Relaxed structures: Hf2TiInC

In Hf2TiInC, every Ti atom was replaced by Zr, Nb or Ta. Each began in the structure of Hf2TiInC, and the atoms and the lattice relaxed within its symmetry.

Hf2TiInC (P4/mmm), relaxed in SG4 (VASP):
{"group": "P4/mmm", "cell": {"a": 4.47, "c": 4.22}, "sites": [["C", "1b", 0, 0, 0.5], ["Hf", "2e", 0, 0.5, 0.5], ["In", "1c", 0.5, 0.5, 0], ["Ti", "1a", 0, 0, 0]]}

Hf2TiInC (P4/mmm), relaxed in LDA (VASP):
{"group": "P4/mmm", "cell": {"a": 4.435, "c": 4.18}, "sites": [["C", "1b", 0, 0, 0.5], ["Hf", "2e", 0, 0.5, 0.5], ["In", "1c", 0.5, 0.5, 0], ["Ti", "1a", 0, 0, 0]]}

Hf2TiInC (P4/mmm), relaxed in SCAN (VASP):
{"group": "P4/mmm", "cell": {"a": 4.475, "c": 4.223}, "sites": [["C", "1b", 0, 0, 0.5], ["Hf", "2e", 0, 0.5, 0.5], ["In", "1c", 0.5, 0.5, 0], ["Ti", "1a", 0, 0, 0]]}

Hf2TiInC (P4/mmm), relaxed in HSE06 (our DFT code):
{"group": "P4/mmm", "cell": {"a": 4.508, "c": 4.226}, "sites": [["C", "1b", 0, 0, 0.5], ["Hf", "2e", 0, 0.5, 0.5], ["In", "1c", 0.5, 0.5, 0], ["Ti", "1a", 0, 0, 0]]}

Hf2ZrInC (P4/mmm), relaxed in SG4 (VASP):
{"group": "P4/mmm", "cell": {"a": 4.464, "c": 4.54}, "sites": [["C", "1b", 0, 0, 0.5], ["Hf", "2e", 0, 0.5, 0.5], ["In", "1c", 0.5, 0.5, 0], ["Zr", "1a", 0, 0, 0]]}

Hf2ZrInC (P4/mmm), relaxed in LDA (VASP):
{"group": "P4/mmm", "cell": {"a": 4.428, "c": 4.507}, "sites": [["C", "1b", 0, 0, 0.5], ["Hf", "2e", 0, 0.5, 0.5], ["In", "1c", 0.5, 0.5, 0], ["Zr", "1a", 0, 0, 0]]}

Hf2ZrInC (P4/mmm), relaxed in SCAN (VASP):
{"group": "P4/mmm", "cell": {"a": 4.464, "c": 4.57}, "sites": [["C", "1b", 0, 0, 0.5], ["Hf", "2e", 0, 0.5, 0.5], ["In", "1c", 0.5, 0.5, 0], ["Zr", "1a", 0, 0, 0]]}

Hf2ZrInC (P4/mmm), relaxed in HSE06 (our DFT code):
{"group": "P4/mmm", "cell": {"a": 4.497, "c": 4.565}, "sites": [["C", "1b", 0, 0, 0.5], ["Hf", "2e", 0, 0.5, 0.5], ["In", "1c", 0.5, 0.5, 0], ["Zr", "1a", 0, 0, 0]]}

Hf2NbInC (P4/mmm), unstable to distortion according to a learned potential, relaxed in PBEsol (our DFT code):
{"group": "P4/mmm", "cell": {"a": 4.512, "c": 4.238}, "sites": [["C", "1b", 0, 0, 0.5], ["Hf", "2e", 0, 0.5, 0.5], ["In", "1c", 0.5, 0.5, 0], ["Nb", "1a", 0, 0, 0]]}

Hf2NbInC (P4/mmm), unstable to distortion according to a learned potential, relaxed in SG4 (VASP):
{"group": "P4/mmm", "cell": {"a": 4.512, "c": 4.235}, "sites": [["C", "1b", 0, 0, 0.5], ["Hf", "2e", 0, 0.5, 0.5], ["In", "1c", 0.5, 0.5, 0], ["Nb", "1a", 0, 0, 0]]}

Hf2NbInC (P4/mmm), unstable to distortion according to a learned potential, relaxed in LDA (VASP):
{"group": "P4/mmm", "cell": {"a": 4.475, "c": 4.212}, "sites": [["C", "1b", 0, 0, 0.5], ["Hf", "2e", 0, 0.5, 0.5], ["In", "1c", 0.5, 0.5, 0], ["Nb", "1a", 0, 0, 0]]}

Hf2NbInC (P4/mmm), unstable to distortion according to a learned potential, relaxed in SCAN (VASP):
{"group": "P4/mmm", "cell": {"a": 4.526, "c": 4.249}, "sites": [["C", "1b", 0, 0, 0.5], ["Hf", "2e", 0, 0.5, 0.5], ["In", "1c", 0.5, 0.5, 0], ["Nb", "1a", 0, 0, 0]]}

Hf2NbInC (P4/mmm), unstable to distortion according to a learned potential, relaxed in HSE06 (our DFT code):
{"group": "P4/mmm", "cell": {"a": 4.569, "c": 4.221}, "sites": [["C", "1b", 0, 0, 0.5], ["Hf", "2e", 0, 0.5, 0.5], ["In", "1c", 0.5, 0.5, 0], ["Nb", "1a", 0, 0, 0]]}

Hf2TaInC (P4/mmm), unstable to distortion according to a learned potential, relaxed in PBEsol (our DFT code):
{"group": "P4/mmm", "cell": {"a": 4.53, "c": 4.198}, "sites": [["C", "1b", 0, 0, 0.5], ["Hf", "2e", 0, 0.5, 0.5], ["In", "1c", 0.5, 0.5, 0], ["Ta", "1a", 0, 0, 0]]}

Hf2TaInC (P4/mmm), unstable to distortion according to a learned potential, relaxed in SG4 (VASP):
{"group": "P4/mmm", "cell": {"a": 4.529, "c": 4.203}, "sites": [["C", "1b", 0, 0, 0.5], ["Hf", "2e", 0, 0.5, 0.5], ["In", "1c", 0.5, 0.5, 0], ["Ta", "1a", 0, 0, 0]]}

Hf2TaInC (P4/mmm), unstable to distortion according to a learned potential, relaxed in LDA (VASP):
{"group": "P4/mmm", "cell": {"a": 4.49, "c": 4.179}, "sites": [["C", "1b", 0, 0, 0.5], ["Hf", "2e", 0, 0.5, 0.5], ["In", "1c", 0.5, 0.5, 0], ["Ta", "1a", 0, 0, 0]]}

Hf2TaInC (P4/mmm), unstable to distortion according to a learned potential, relaxed in SCAN (VASP):
{"group": "P4/mmm", "cell": {"a": 4.549, "c": 4.173}, "sites": [["C", "1b", 0, 0, 0.5], ["Hf", "2e", 0, 0.5, 0.5], ["In", "1c", 0.5, 0.5, 0], ["Ta", "1a", 0, 0, 0]]}

Hf2TaInC (P4/mmm), unstable to distortion according to a learned potential, relaxed in HSE06 (our DFT code):
{"group": "P4/mmm", "cell": {"a": 4.589, "c": 4.187}, "sites": [["C", "1b", 0, 0, 0.5], ["Hf", "2e", 0, 0.5, 0.5], ["In", "1c", 0.5, 0.5, 0], ["Ta", "1a", 0, 0, 0]]}

Hf2ZrInC (P4/mmm), held on the lattice of Hf2TiInC, relaxed in r2SCAN (our DFT code):
{"group": "P4/mmm", "cell": {"a": 4.504, "c": 4.245}, "sites": [["C", "1b", 0, 0, 0.5], ["Hf", "2e", 0, 0.5, 0.5], ["In", "1c", 0.5, 0.5, 0], ["Zr", "1a", 0, 0, 0]]}

Hf2ZrInC (P4/mmm), held on the lattice of Hf2TiInC, relaxed in PBEsol (our DFT code):
{"group": "P4/mmm", "cell": {"a": 4.47, "c": 4.215}, "sites": [["C", "1b", 0, 0, 0.5], ["Hf", "2e", 0, 0.5, 0.5], ["In", "1c", 0.5, 0.5, 0], ["Zr", "1a", 0, 0, 0]]}

Hf2ZrInC (P4/mmm), held on the lattice of Hf2TiInC, relaxed in SG4 (VASP):
{"group": "P4/mmm", "cell": {"a": 4.47, "c": 4.22}, "sites": [["C", "1b", 0, 0, 0.5], ["Hf", "2e", 0, 0.5, 0.5], ["In", "1c", 0.5, 0.5, 0], ["Zr", "1a", 0, 0, 0]]}

Hf2ZrInC (P4/mmm), held on the lattice of Hf2TiInC, relaxed in LDA (VASP):
{"group": "P4/mmm", "cell": {"a": 4.435, "c": 4.18}, "sites": [["C", "1b", 0, 0, 0.5], ["Hf", "2e", 0, 0.5, 0.5], ["In", "1c", 0.5, 0.5, 0], ["Zr", "1a", 0, 0, 0]]}

Hf2ZrInC (P4/mmm), held on the lattice of Hf2TiInC, relaxed in SCAN (VASP):
{"group": "P4/mmm", "cell": {"a": 4.475, "c": 4.223}, "sites": [["C", "1b", 0, 0, 0.5], ["Hf", "2e", 0, 0.5, 0.5], ["In", "1c", 0.5, 0.5, 0], ["Zr", "1a", 0, 0, 0]]}

Hf2ZrInC (P4/mmm), held on the lattice of Hf2TiInC, relaxed in HSE06 (our DFT code):
{"group": "P4/mmm", "cell": {"a": 4.508, "c": 4.226}, "sites": [["C", "1b", 0, 0, 0.5], ["Hf", "2e", 0, 0.5, 0.5], ["In", "1c", 0.5, 0.5, 0], ["Zr", "1a", 0, 0, 0]]}
